Computed properties of Hf3Ti4N7 (C2/m)

Hf3Ti4N7 was built from Zr3Ti4N7 (C2/m; itself made from TiN by substitution) by replacing Zr by Hf.

Method
We optimised the atoms and lattice with plane-wave PBEsol, keeping the symmetry. For comparison we relaxed it with the machine-learned potential PET-OMAD-S and r2SCAN.

Computing times, on virtual CPUs of a shared Intel Xeon (Granite Rapids) server
Method | k-points | One run
PBEsol | 11×11×4 | 3.7 min on 2 CPUs
r2SCAN | 11×11×4 | 2 min on 4 CPUs
PET-OMAD-S | n/a | under 1 s on 1 CPU
One run is the wall time to compute the 14-atom cell from scratch, at fixed geometry with those k-points, plus any analysis of its bands, orbitals and charges, which differs between methods.

The density of states is a broadened average over interpolated bands, and can be 20% or more from the value at the Fermi level itself.

Properties
Formation energy (eV/atom): PBEsol gives −1.876, PET-OMAD-S gives −1.932, r2SCAN gives −1.901
Volume per atom (Å³): PBEsol gives 10.29, PET-OMAD-S gives 10.27, r2SCAN gives 10.50
Bulk modulus (GPa): PET-OMAD-S gives 260
Density of states within 0.4 eV of E_F (states/eV per atom): PBEsol gives 0.40, r2SCAN gives 0.40

It has no band gap in PBEsol, and the states at the Fermi level are mainly Ti d.

Stability
At 0 K, PET-OMAD-S finds no imaginary vibration in a supercell of 56 atoms.

Structure
Monoclinic, C2/m (No. 12), with a = 10.196 Å, b = 3.078 Å, c = 9.230 Å, β = 95.8°
N 4i (0.7896, 0, 0.150), 4i (0.3533, 0, 0.428), 4i (0.0721, 0, 0.287), 2b (0, 1/2, 0)
Ti 4i (0.4253, 0, 0.219), 4i (0.2826, 0, 0.640)
Hf 4i (0.1430, 0, 0.076), 2c (0, 0, 1/2)